Relaxed structures: GeSi5N8

In GeSi5N8, one N atom in 16 (site 6 of 8) was replaced by C, O or S. All runs used one cell of 28 atoms, in which the atoms and the lattice relaxed.

C substituting for N (site 6 of 8) in GeSi5N8 (Pm), 1 in 16, spin-polarized, relaxed in PBEsol (Quantum ESPRESSO):
28
Lattice="0 -5.9154 0 7.7398 0 -0.011 -3.866 -2.9577 6.6845" pbc="T T T"
N 5.299 -5.915 0.186
N 5.311 -2.958 0.18
Si 5.274 -4.43 1.148
Si 5.274 -1.485 1.148
Si 2.28 -4.404 1.59
Si 2.28 -1.511 1.59
N 1.416 -2.958 2.012
C 1.41 -5.915 2.057
N -1.057 -4.426 2.2
N 3.897 -4.41 2.216
N -1.057 -1.489 2.2
N 3.897 -1.505 2.216
Si -0.269 -5.915 2.728
Si -0.2 -2.958 2.675
Si 4.071 -7.4 3.94
Si 4.071 -4.431 3.94
N 0.033 -5.915 4.435
N 4.854 -5.915 4.407
N 0.058 -2.958 4.396
N 4.853 -2.958 4.44
N 2.473 -7.392 4.663
N 2.473 -4.439 4.663
Si 1.631 -5.915 5.118
Si 1.637 -2.958 5.118
Ge -1.422 -5.915 5.53
Ge -1.389 -2.958 5.52
N -1.433 -7.394 6.556
N -1.433 -4.437 6.556

O substituting for N (site 6 of 8) in GeSi5N8 (Pm), 1 in 16, relaxed in PBEsol (Quantum ESPRESSO):
28
Lattice="0 -5.9011 0 7.6915 0 -0.0011 -3.8332 -2.9506 6.7261" pbc="T T T"
N 5.268 -5.901 0.199
N 5.26 -2.951 0.188
Si 5.24 -4.421 1.163
Si 5.24 -1.48 1.163
Si 2.261 -4.364 1.591
Si 2.261 -1.538 1.591
O 1.391 -5.901 2.045
N 1.388 -2.951 2.077
N -1.018 -4.428 2.194
N 3.858 -4.423 2.235
N -1.018 -1.473 2.194
N 3.858 -1.478 2.235
Si -0.25 -5.901 2.74
Si -0.219 -2.951 2.743
Si 4.054 -7.376 3.962
Si 4.054 -4.426 3.962
N 0.087 -5.901 4.419
N 4.85 -5.901 4.413
N 4.85 -2.951 4.425
N 0.052 -2.951 4.459
N 2.481 -7.378 4.72
N 2.481 -4.424 4.72
Si 1.653 -5.901 5.169
Si 1.641 -2.951 5.173
Ge -1.383 -5.901 5.555
Ge -1.402 -2.951 5.578
N -1.461 -7.375 6.619
N -1.461 -4.427 6.619

S substituting for N (site 6 of 8) in GeSi5N8 (Pm), 1 in 16, relaxed in PBEsol (Quantum ESPRESSO):
28
Lattice="0 -5.959 0 7.8321 0 -0.1288 -4.0149 -2.9795 6.8342" pbc="T T T"
N 5.377 -2.98 0.149
N 5.38 -5.959 0.151
Si 5.267 -4.468 1.118
Si 5.267 -1.491 1.118
Si 2.395 -4.176 1.431
Si 2.395 -1.783 1.431
S 1.157 -5.959 1.582
N 1.265 -2.98 2.017
N 3.893 -4.495 2.223
N 3.893 -1.464 2.223
N -1.207 -4.444 2.365
N -1.207 -1.515 2.365
Si -0.307 -2.98 2.792
Si -0.504 -5.959 2.871
Si 4.045 -7.447 3.965
Si 4.045 -4.472 3.965
N 4.868 -5.959 4.417
N 4.823 -2.98 4.43
N 0.037 -5.959 4.48
N 0.03 -2.98 4.483
N 2.461 -7.443 4.754
N 2.461 -4.475 4.754
Si 1.62 -5.959 5.223
Si 1.611 -2.98 5.219
Ge -1.428 -5.959 5.581
Ge -1.458 -2.98 5.582
N -1.37 -7.431 6.592
N -1.37 -4.487 6.592
